Relaxed structures: MnCoSb

Superlattices of MnCoSb and MnCoAs were built with (001) interfaces. Each has n planes of Sb and then n of As, and n was varied. Each stands free: its atoms and lattice relaxed, so the two kinds of layer share one in-plane lattice. The two pure crystals are given unstrained, in the same structure.

Mn2Co2SbAs (P-4m2), 2 + 2 superlattice, spin-polarized, relaxed in PBE (Quantum ESPRESSO):
{"group": "P-4m2", "cell": {"a": 4.026, "c": 11.353}, "sites": [["As", "2g", 0, 0.5, 0.3793], ["Co", "1a", 0, 0, 0], ["Co", "1d", 0, 0, 0.5], ["Co", "2f", 0.5, 0.5, 0.2669], ["Mn", "2g", 0, 0.5, 0.1327], ["Mn", "2g", 0, 0.5, 0.6167], ["Sb", "2g", 0, 0.5, 0.8701]]}
